MoFeNi2 (Pmmm)

MoFeNi2 was modelled from MoFePt2 (Pmmm; itself made from PtMn by substitution) by replacing Pt by Ni.

PBEsol: plane-wave DFT (VASP), gave the structure
MACE-MPA-0: machine-learned potential, relaxed for itself

Computing times, on virtual CPUs of a shared Intel Xeon server
Method | k-points | One run
PBEsol (VASP) | 14×10×4 | 3.5 min on 8 CPUs
MACE-MPA-0 | n/a | under 1 s on 1 CPU
One run is the wall time to compute the 8-atom cell from scratch, at fixed geometry with those k-points, plus any analysis of its bands, orbitals and charges, which differs between methods.

The density of states is a broadened average over interpolated bands, and can be 20% or more from the value at the Fermi level itself. Bulk MoFeNi2 was computed with one antiparallel order, which can lower its symmetry. At its relaxed geometry under PBEsol, the parallel order ends about 30 meV per magnetic atom higher, and no other order was tried.

Property | PBEsol | MACE-MPA-0
Formation energy (eV/atom) | −0.003 | 0.025
Volume per atom (Å³) | 11.71 | 12.30
Bulk modulus (GPa) | n/a | 194
Density of states within 0.4 eV of E_F (states/eV per atom) | 0.98 | n/a

It has no band gap in PBEsol, and the states at the Fermi level are mainly Ni d, Fe d and Mo d. The force field EAM has no result, as it relaxes the crystal to another structure.

At 0 K, MACE-MPA-0 finds no imaginary vibration in a supercell of 64 atoms.

The crystal is orthorhombic (Pmmm). Its 8-atom cell in JSON:
{"lattice_angstrom": [[2.5419, 0.0, 0.0], [0.0, 3.6745, 0.0], [0.0, 0.0, 10.0314]], "species": ["Fe", "Fe", "Mo", "Mo", "Ni", "Ni", "Ni", "Ni"], "fractional": [[0.0, 0.0, 0.0], [0.0, 0.0, 0.5], [0.0, 0.0, 0.25], [0.0, 0.0, 0.75], [0.5, 0.5, 0.1207], [0.5, 0.5, 0.3793], [0.5, 0.5, 0.6207], [0.5, 0.5, 0.8793]]}